Relaxed structures: CrCu7

In CrCu7, every Cr atom was replaced by V, Fe or Nb. Each began in the structure of CrCu7, and the atoms and the lattice relaxed within its symmetry.

CrCu7 (Fm-3m), spin-polarized, relaxed in r2SCAN+rVV10:
{"group": "Fm-3m", "cell": {"a": 7.228}, "sites": [["Cr", "4a", 0, 0, 0], ["Cu", "4b", 0, 0, 0.5], ["Cu", "24d", 0, 0.25, 0.25]]}

CrCu7 (Fm-3m), spin-polarized, relaxed in HISS:
{"group": "Fm-3m", "cell": {"a": 7.389}, "sites": [["Cr", "4a", 0, 0, 0], ["Cu", "4b", 0, 0, 0.5], ["Cu", "24d", 0, 0.25, 0.25]]}

CrCu7 (Fm-3m), spin-polarized, relaxed in HSE06:
{"group": "Fm-3m", "cell": {"a": 7.384}, "sites": [["Cr", "4a", 0, 0, 0], ["Cu", "4b", 0, 0, 0.5], ["Cu", "24d", 0, 0.25, 0.25]]}

VCu7 (Fm-3m), spin-polarized, relaxed in r2SCAN+rVV10:
{"group": "Fm-3m", "cell": {"a": 7.241}, "sites": [["Cu", "4b", 0, 0, 0.5], ["Cu", "24d", 0, 0.25, 0.25], ["V", "4a", 0, 0, 0]]}

FeCu7 (Fm-3m), spin-polarized, not the ground state, relaxed in r2SCAN:
{"group": "Fm-3m", "cell": {"a": 7.192}, "sites": [["Cu", "4b", 0, 0, 0.5], ["Cu", "24d", 0, 0.25, 0.25], ["Fe", "4a", 0, 0, 0]]}

FeCu7 (Fm-3m), spin-polarized, not the ground state, relaxed in PBEsol:
{"group": "Fm-3m", "cell": {"a": 7.14}, "sites": [["Cu", "4b", 0, 0, 0.5], ["Cu", "24d", 0, 0.25, 0.25], ["Fe", "4a", 0, 0, 0]]}

FeCu7 (Fm-3m), spin-polarized, not the ground state, relaxed in r2SCAN+rVV10:
{"group": "Fm-3m", "cell": {"a": 7.162}, "sites": [["Cu", "4b", 0, 0, 0.5], ["Cu", "24d", 0, 0.25, 0.25], ["Fe", "4a", 0, 0, 0]]}

FeCu7 (Fm-3m), spin-polarized, not the ground state, relaxed in HISS:
{"group": "Fm-3m", "cell": {"a": 7.31}, "sites": [["Cu", "4b", 0, 0, 0.5], ["Cu", "24d", 0, 0.25, 0.25], ["Fe", "4a", 0, 0, 0]]}

FeCu7 (Fm-3m), spin-polarized, not the ground state, relaxed in HSE06:
{"group": "Fm-3m", "cell": {"a": 7.314}, "sites": [["Cu", "4b", 0, 0, 0.5], ["Cu", "24d", 0, 0.25, 0.25], ["Fe", "4a", 0, 0, 0]]}

NbCu7 (Fm-3m), spin-polarized, relaxed in r2SCAN+rVV10:
{"group": "Fm-3m", "cell": {"a": 7.364}, "sites": [["Cu", "4b", 0, 0, 0.5], ["Cu", "24d", 0, 0.25, 0.25], ["Nb", "4a", 0, 0, 0]]}

NbCu7 (Fm-3m), spin-polarized, relaxed in HISS (doubtful):
{"group": "Fm-3m", "cell": {"a": 7.495}, "sites": [["Cu", "4b", 0, 0, 0.5], ["Cu", "24d", 0, 0.25, 0.25], ["Nb", "4a", 0, 0, 0]]}

NbCu7 (Fm-3m), spin-polarized, relaxed in HSE06 (doubtful):
{"group": "Fm-3m", "cell": {"a": 7.494}, "sites": [["Cu", "4b", 0, 0, 0.5], ["Cu", "24d", 0, 0.25, 0.25], ["Nb", "4a", 0, 0, 0]]}

NbCu7 (Fm-3m), held on the lattice of CrCu7, relaxed in r2SCAN:
{"group": "Fm-3m", "cell": {"a": 7.26}, "sites": [["Cu", "4b", 0, 0, 0.5], ["Cu", "24d", 0, 0.25, 0.25], ["Nb", "4a", 0, 0, 0]]}

NbCu7 (Fm-3m), held on the lattice of CrCu7, relaxed in PBEsol:
{"group": "Fm-3m", "cell": {"a": 7.213}, "sites": [["Cu", "4b", 0, 0, 0.5], ["Cu", "24d", 0, 0.25, 0.25], ["Nb", "4a", 0, 0, 0]]}

NbCu7 (Fm-3m), held on the lattice of CrCu7, relaxed in r2SCAN+rVV10:
{"group": "Fm-3m", "cell": {"a": 7.228}, "sites": [["Cu", "4b", 0, 0, 0.5], ["Cu", "24d", 0, 0.25, 0.25], ["Nb", "4a", 0, 0, 0]]}

NbCu7 (Fm-3m), held on the lattice of CrCu7, relaxed in HISS:
{"group": "Fm-3m", "cell": {"a": 7.389}, "sites": [["Cu", "4b", 0, 0, 0.5], ["Cu", "24d", 0, 0.25, 0.25], ["Nb", "4a", 0, 0, 0]]}

NbCu7 (Fm-3m), held on the lattice of CrCu7, relaxed in HSE06:
{"group": "Fm-3m", "cell": {"a": 7.384}, "sites": [["Cu", "4b", 0, 0, 0.5], ["Cu", "24d", 0, 0.25, 0.25], ["Nb", "4a", 0, 0, 0]]}
